Relaxed structures: TaW2CrN4

One point defect at a time was put into TaW2CrN4: W vacancy (site 1 of 2); W vacancy (site 2 of 2). The perfect cell has 32 atoms. Its lattice was held, and the atoms relaxed.

TaW2CrN4 (P1), spin-polarized, relaxed in PBEsol:
32
Lattice="-1.9463 2.849 4.5717 4.1564 -1.4229 4.494 6.1024 7.1192 -0.0747" pbc="T T T"
N 5.786 5.694 0.697
W 3.828 2.846 1.611
W 3.828 5.694 1.612
N 2.25 1.423 1.861
N 2.25 4.27 1.862
W 0.308 1.423 2.836
W 6.411 5.695 2.761
N 4.796 4.272 2.908
N 4.796 7.119 2.909
Ta 9.025 5.694 3.85
Ta 2.922 1.422 3.925
Ta 2.922 4.27 3.926
Ta 2.922 7.118 3.926
N 7.38 4.271 4.048
N 7.38 7.119 4.049
N 1.277 2.848 4.125
N 1.277 5.696 4.125
Cr 5.393 1.436 5.199
Cr 5.393 4.284 5.2
Cr 5.392 7.132 5.2
N 3.84 -0.001 5.267
N 3.84 2.847 5.267
Cr -0.71 2.86 5.276
N 3.839 5.695 5.268
W 7.984 7.119 6.107
W 1.882 2.847 6.182
N 6.406 5.695 6.356
N 6.406 8.543 6.357
W 4.465 2.848 7.331
W 4.465 5.696 7.332
N 2.85 1.425 7.479
N 2.85 4.273 7.48

A neutral W vacancy (site 1 of 2) in TaW2CrN4 (P1), 32-atom cell, spin-polarized, relaxed in PBEsol:
31
Lattice="-1.9463 2.849 4.5717 4.1564 -1.4229 4.494 6.1024 7.1192 -0.0747" pbc="T T T"
N 5.657 5.665 0.756
W 3.781 5.672 1.668
N 2.183 1.433 1.825
N 2.15 4.314 1.787
W 6.4 5.688 2.745
W 0.323 1.413 2.832
N 4.874 4.282 3.038
N 4.804 7.125 2.995
Ta 2.946 1.448 3.935
Ta 2.903 4.296 3.946
Ta 9.002 5.684 3.906
Ta 2.866 7.086 4.006
N 1.266 2.867 4.123
N 7.327 4.262 4.08
N 1.178 5.697 4.075
N 7.351 7.125 4.065
Cr 5.444 4.32 5.032
Cr 5.489 6.944 4.994
Cr 5.587 1.409 5.075
Cr -0.606 3.003 5.13
N 3.812 -0.001 5.301
N 3.791 2.875 5.269
N 3.996 5.671 5.26
W 1.868 2.875 6.228
W 7.959 7.124 6.156
N 6.386 5.704 6.387
N 6.415 8.546 6.406
W 4.469 2.865 7.296
W 4.404 5.69 7.287
N 2.871 1.406 7.553
N 2.925 4.238 7.565

A neutral W vacancy (site 2 of 2) in TaW2CrN4 (P1), 32-atom cell, spin-polarized, relaxed in PBEsol:
31
Lattice="-1.9463 2.849 4.5717 4.1564 -1.4229 4.494 6.1024 7.1192 -0.0747" pbc="T T T"
W 3.926 2.84 1.639
W 3.814 5.732 1.598
N 2.252 1.401 1.879
N 2.219 4.284 1.861
N 4.75 4.347 2.828
W 6.388 5.639 2.773
W 0.306 1.408 2.87
N 4.8 7.12 2.969
Ta 2.969 1.417 3.924
Ta 2.941 4.278 3.915
Ta 9.019 5.701 3.858
Ta 2.78 7.12 3.879
N 1.291 2.824 4.128
N 7.414 4.358 4.062
N 7.382 7.129 4.054
N 1.296 5.619 4.175
Cr 5.34 7.088 5.06
Cr 5.476 1.367 5.235
N 3.805 5.742 5.186
N 3.879 -0.01 5.297
Cr -0.728 2.816 5.288
N 3.886 2.859 5.274
Cr 5.341 4.404 5.301
N 3.86 8.53 5.275
W 7.981 7.119 6.11
W 1.882 2.829 6.188
N 6.45 5.746 6.319
N 6.37 8.527 6.357
W 4.463 2.875 7.366
N 2.829 4.207 7.409
N 2.857 1.408 7.493
